Pb6SiO8 (F-43m)

Pb6SiO8 was modelled from Sn6SiO8 (F-43m) by replacing Sn by Pb.

How was it computed?
Our DFT code relaxed the cell in r2SCAN, with our DFT code's soft PAW datasets, plane waves to 500 eV, Gaussian smearing of 0.1 eV. That geometry also served for the hybrid HSE06 (VASP). A copy was also relaxed with PBEsol (our DFT code).

Computing times, on virtual CPUs of a shared AMD EPYC server
Method | k-points | One run
r2SCAN (our DFT code) | 5×5×5 | 68 s on 1 CPU
r2SCAN (VASP) | 5×5×5 | not given
PBEsol (our DFT code) | 5×5×5 | 43 s on 1 CPU
SCAN (VASP) | 5×5×5 | not given
MS-B86bl (VASP) | 5×5×5 | not given
sX-LDA (VASP) | 3×3×3 | not given
HSE06 (VASP) | 3×3×3 | not given
One run is the wall time to compute the 15-atom cell from scratch, at fixed geometry with those k-points, plus any analysis of its bands, orbitals and charges, which differs between methods.

A machine-learned potential finds that this structure, once disturbed, distorts and gains at least 8 meV per atom. Spin-orbit coupling is left out of the properties listed below, though the crystal holds Pb.

Where are the atoms?
data_Pb6SiO8
_symmetry_space_group_name_H-M 'F-43m'
_symmetry_Int_Tables_number 216
_cell_length_a 10.645
_cell_length_b 10.645
_cell_length_c 10.645
_cell_angle_alpha 90
_cell_angle_beta 90
_cell_angle_gamma 90
loop_
_atom_site_label
_atom_site_fract_x
_atom_site_fract_y
_atom_site_fract_z
O1 0.1604 0.1604 0.8396
O2 0.1071 0.1071 0.1071
Si1 0.25 0.25 0.75
Pb1 0 0 0.2439

Si has 4 O at 1.65 Å; Pb has 4 O at 2.17 to 2.57 Å.

What does the calculation predict?
Property | r2SCAN | HSE06 | PBEsol
Band gap (eV) | 2.61 | 3.13 | 2.11
Formation energy (eV/atom) | −1.609 | n/a | −1.465
Volume per atom (Å³) | 20.10 | n/a | 19.73
Bulk modulus (GPa) | n/a | n/a | 36
Harmonic-mean electron mass (m_e) | 0.459 | n/a | 0.435
Harmonic-mean hole mass (m_e) | 2.17 | n/a | 2.09

In r2SCAN the gap is indirect; the valence edge is mainly O p and Pb s; the conduction edge is mainly Pb p.

What is known of its stability?
At 0 K, r2SCAN finds it unstable, with imaginary vibration at the zone centre (down to 30i cm⁻¹).